Relaxed structures: YScPd2Ga2

Films of YScPd2Ga2 were cut with (10-10) or (11-20) faces. Each has the bulk's composition, and bare surfaces. The in-plane lattice was held at the bulk's, and all atoms relaxed.

The (10-10) surface of YScPd2Ga2 (P-3m1), 11.4 Å film, relaxed in r2SCAN (VASP):
18
Lattice="4.4153 0 0 0 6.6244 0 0 0 23.1428" pbc="T T F"
Ga 0 4.603 6.482
Pd 0 2.067 6.592
Sc 2.208 3.3 7.78
Y 2.208 6.564 7.848
Ga 0 1.794 9.044
Pd 0 4.82 9.056
Pd 2.208 1.898 10.279
Ga 2.208 4.759 10.318
Y 0 0 11.571
Sc 0 3.312 11.571
Ga 2.208 1.865 12.825
Pd 2.208 4.727 12.864
Pd 0 1.804 14.087
Ga 0 4.83 14.099
Y 2.208 0.061 15.295
Sc 2.208 3.324 15.363
Pd 0 4.557 16.55
Ga 0 2.022 16.66

The (10-10) surface of YScPd2Ga2 (P-3m1), 11.4 Å film, relaxed in PBEsol (VASP):
18
Lattice="4.3932 0 0 0 6.4972 0 0 0 23.1428" pbc="T T F"
Ga 0 4.521 6.49
Pd 0 1.983 6.624
Sc 2.197 3.219 7.801
Y 2.197 6.444 7.834
Ga 0 1.751 9.065
Pd 0 4.726 9.057
Pd 2.197 1.844 10.293
Ga 2.197 4.678 10.313
Y 0 0 11.571
Sc 0 3.249 11.571
Ga 2.197 1.819 12.83
Pd 2.197 4.653 12.85
Pd 0 1.771 14.086
Ga 0 4.746 14.078
Y 2.197 0.053 15.308
Sc 2.197 3.278 15.342
Pd 0 4.514 16.519
Ga 0 1.976 16.653
